Computed properties of Mg2Zn5S4Se3 (R3m)

Mg2Zn5S4Se3 was derived from Be2Zn5S4Se3 (R3m; itself made from ZnS by substitution) by replacing Be by Mg.

Method
HSE06: hybrid DFT (VASP), gave the structure
r2SCAN: meta-GGA DFT (VASP), relaxed for itself
PET-MAD-S 1.6: machine-learned potential, relaxed for itself

Computing times, on virtual CPUs of a shared Intel Xeon server
Method | k-points | One run
HSE06 (VASP) | 3×3×3 | 8.1 min on 16 CPUs
r2SCAN (VASP) | 8×8×8 | 4.9 min on 16 CPUs
PET-MAD-S 1.6 | n/a | under 1 s on 1 CPU
One run is the wall time to compute the 14-atom cell from scratch, at fixed geometry with those k-points, plus any analysis of its bands, orbitals and charges, which differs between methods. Semilocal runs correct the energies, forces and stresses of HSE06 (VASP) for a coarse k-mesh, and a single run's time leaves them out.

The formation energy's elemental references include the S8 molecule. The HSE06 k-mesh is coarse, which can put its gap about 0.1 eV off.

Properties
Band gap (eV): HSE06 gives 2.78, r2SCAN gives 2.25
Formation energy (eV/atom): HSE06 gives −1.055, r2SCAN gives −1.083, PET-MAD-S 1.6 gives −1.112
Volume per atom (Å³): HSE06 gives 22.10, r2SCAN gives 21.76, PET-MAD-S 1.6 gives 21.80
Bulk modulus (GPa): PET-MAD-S 1.6 gives 63

In HSE06 the gap is direct; the valence edge is mainly Se p; the conduction edge is mainly Zn s and S s.

Stability
At 0 K, PET-MAD-S 1.6 finds no imaginary vibration in a supercell of 56 atoms.

Structure
data_Mg2Zn5S4Se3
_symmetry_space_group_name_H-M 'R3m'
_symmetry_Int_Tables_number 160
_cell_length_a 3.961
_cell_length_b 3.961
_cell_length_c 68.303
_cell_angle_alpha 90
_cell_angle_beta 90
_cell_angle_gamma 120
loop_
_atom_site_label
_atom_site_fract_x
_atom_site_fract_y
_atom_site_fract_z
Mg1 0 0 0.0009
Mg2 0 0 0.8546
S1 0 0 0.7526
S2 0 0 0.4642
S3 0 0 0.1759
S4 0 0 0.6063
Zn1 0 0 0.7182
Zn2 0 0 0.4298
Zn3 0 0 0.1415
Zn4 0 0 0.5719
Zn5 0 0 0.2834
Se1 0 0 0.0386
Se2 0 0 0.8923
Se3 0 0 0.3195